Magnetic moments of Zr2V3Pb4 (P63/mcm)

The starting structure is that of Zr5Sn4 (P63/mcm), with the Zr on one of its sites replaced by V, and Sn replaced by Pb.

Method
VASP relaxed the atoms and the lattice in PBE, with PBE PAW potentials (V_pv, Zr_sv, Pb_d), a 520 eV cutoff, Gaussian smearing of 0.1 eV and 4×4×5 k-points along the computed cell's own vectors. The spins are collinear and spin–orbit coupling is left out, so no moment has an orbital part. An atom's moment is the part within a sphere round it, so the atoms' moments needn't add up to the cell's. In a test, such moments on V to Ni lay typically 0.2 to 0.4 μB from measured ordered moments. In a test, a search of spin orders like the one below ended with antiparallel spins for three in four known antiferromagnets, and with parallel ones for seven in eight ferromagnets.

Computing times, on virtual CPUs of a shared Intel Xeon server
Method | k-points | Work | Runs | Total CPU time
PBE (VASP) | 4×4×5 | 1 cell of 18 atoms, relaxed | 8 | 7.5 h
A total includes any relaxation, mostly from another method's geometry, and further runs for band edges, spin states, other properties or references, whose cells and meshes can differ.

The PBE formation energy is against the pure elements, each relaxed by the same method, and has no fitted corrections. In a test on known compounds, such values lay typically 0.05 eV per atom from measured enthalpies, and over 0.18 in one case of ten.

Results
Net spin moment of the 18-atom cell: PBE gives 0.00 μB
Formation energy: PBE gives 0.227 eV/atom
Volume: PBE gives 21.49 Å³ per atom

In PBE the state given has antiparallel spins that cancel, and no gap or one of under 0.1 eV. Its spins started with sizes of 2.5 μB on V. The crystal was first relaxed from a start with parallel spins, and two other patterns of signs were then tried at that geometry. The lower lay 103 meV per atom of V below the first state, so it was relaxed in its turn and is the one given. The first had parallel spins, with a net moment of 7.29 μB for this cell. An order that wasn't tried may lie lower. The relaxation kept the symmetry of the atoms and their starting spins. Any distortions of under 0.02 Å were then averaged out.

As the formation energy is positive, the crystal is unstable against its elements in this method.

Structure
The crystal is hexagonal (P63/mcm). Its 18-atom cell in extended XYZ format, in Å:
18
Lattice="8.6121 0 0 -4.3061 7.4583 0 0 0 6.0232" pbc="T T T"
V 2.532 0 1.506
V 1.266 2.193 4.517
V -3.04 5.265 4.517
V -1.266 2.193 1.506
V 3.04 5.265 1.506
V 6.08 0 4.517
Zr 0 4.972 0
Zr 4.306 2.486 3.012
Zr 4.306 2.486 0
Zr 0 4.972 3.012
Pb 0 0 0
Pb 0 0 3.012
Pb 5.409 0 1.506
Pb 2.705 4.685 4.517
Pb -1.601 2.774 4.517
Pb -2.705 4.685 1.506
Pb 1.601 2.774 1.506
Pb 3.203 0 4.517

Spin moments in μB, in the same order of atoms:
PBE: 2.11 −2.11 −2.11 2.11 2.11 −2.11 0.00 0.00 0.00 0.00 0.00 0.00 0.00 0.00 0.00 0.00 0.00 0.00